Cubic CsRbHfI6 from first principles

This crystal was derived from Cs2SnI6 (Fm-3m) by replacing 50% of the Cs by Rb in an ordered pattern, then replacing Sn by Hf.

How was it computed?
We optimised the atoms and lattice with plane-wave PBEsol in GPAW, keeping the symmetry. We then ran the hybrid HSE06 (VASP) and rSCAN (VASP) on the result. For comparison we relaxed it with the machine-learned potential PET-OMat-S.

Computing times, on virtual CPUs of a shared server
Method | k-points | One run
PBEsol (GPAW) | 4×4×4 | 1.7 min on 2 CPUs
rSCAN (VASP) | 4×4×4 | not given
HSE06 (VASP) | 2×2×2 | not given
PET-OMat-S | n/a | under 1 s on 1 CPU
One run is the wall time to compute the 9-atom cell from scratch, at fixed geometry with those k-points, plus any analysis of its bands, orbitals and charges, which differs between methods.

Spin-orbit coupling is left out of the properties listed below, though the crystal holds I. The formation energy's elemental references include the I2 molecule.

What does the calculation predict?
Property | Method and value
Band gap (eV) | PBEsol gives 1.98, HSE06 gives 2.97, rSCAN gives 2.36
Formation energy (eV/atom) | PBEsol gives −1.451, PET-OMat-S gives −1.373
Volume per atom (Å³) | PBEsol gives 42.10, PET-OMat-S gives 47.10
Bulk modulus (GPa) | PET-OMat-S gives 7
Highest TO phonon at Γ (cm⁻¹) | PBEsol gives 153, PET-OMat-S gives 144

In PBEsol the gap is nearly direct; the valence edge is mainly I p; the conduction edge is mainly Hf d.

What is known of its stability?
At 0 K, PBEsol finds a vibration that is very soft or unstable.

Where are the atoms?
Cubic, F-43m (No. 216), with a = 11.487 Å
Hf 4a (0, 0, 0)
I 24f (0, 0, 0.2463)
Rb 4d (1/4, 1/4, 3/4)
Cs 4c (1/4, 1/4, 1/4)

Hf has 6 I at 2.83 Å.